Crystal record: Pr6Fe16Ge7 (Fm-3m)

The starting structure is that of Sc6Ni16Ge7 (Fm-3m), with Sc replaced by Pr, and Ni replaced by Fe.

VASP relaxed the atoms and the lattice in PBE, with PBE PAW potentials (Fe_pv, Ge_d, Pr_3), a 520 eV cutoff, Gaussian smearing of 0.1 eV and 4×4×4 k-points along the computed cell's own vectors. The spins are collinear and spin–orbit coupling is left out, so no moment has an orbital part. An atom's moment is the part within a sphere round it, so the atoms' moments needn't add up to the cell's. In a test, such moments on V to Ni lay typically 0.2 to 0.4 μB from measured ordered moments.

Computing times, on virtual CPUs of a shared Intel Xeon server
Method | k-points | Work | Runs | Total CPU time
PBE (VASP) | 4×4×4 | 1 cell of 29 atoms, relaxed | 6 | 6.5 h
A total includes any relaxation, mostly from another method's geometry, and further runs for band edges, spin states, other properties or references, whose cells and meshes can differ.

The 4f electrons of Pr are frozen in the core, as in Pr³⁺, so no computed moment includes theirs. By Hund's rules the free ion has 3.2 μB, from spin and orbit together, and a crystal's field can lower that. The PBE formation energy is against the pure elements, each relaxed by the same method, and has no fitted corrections. In a test on known compounds, such values lay typically 0.05 eV per atom from measured enthalpies, and over 0.18 in one case of ten. It doesn't show whether the crystal is stable against other compounds.

The crystal is cubic, Fm-3m (No. 225), with a = 12.427 Å. These and the sites are of the conventional cell, and the computed one has 29 atoms.

Element | Site | Position | Spin moment in PBE, without the 4f electrons of Pr (μB)
Fe | 32f | 0.1355, 0.1355, 0.3645 | 2.10
Fe | 32f | 0.1765, 0.1765, 0.1765 | 1.88
Ge | 24d | 0, 1/4, 1/4 | −0.06
Ge | 4b | 0, 0, 1/2 | −0.07
Pr | 24e | 0, 0, 0.2174 | −0.18

Net spin moment of the 29-atom cell, without the 4f electrons of Pr: PBE gives 29.53 μB
Formation energy: PBE gives −0.169 eV/atom
Volume: PBE gives 16.54 Å³ per atom

In PBE the state given has parallel spins, and no gap or one of under 0.1 eV. Its spins started with sizes of 3 μB on Fe. The crystal was relaxed from a start with parallel spins. No other order was tried, so the true one is left open. The relaxation kept the symmetry of the atoms and their starting spins. Any distortions of under 0.02 Å were then averaged out.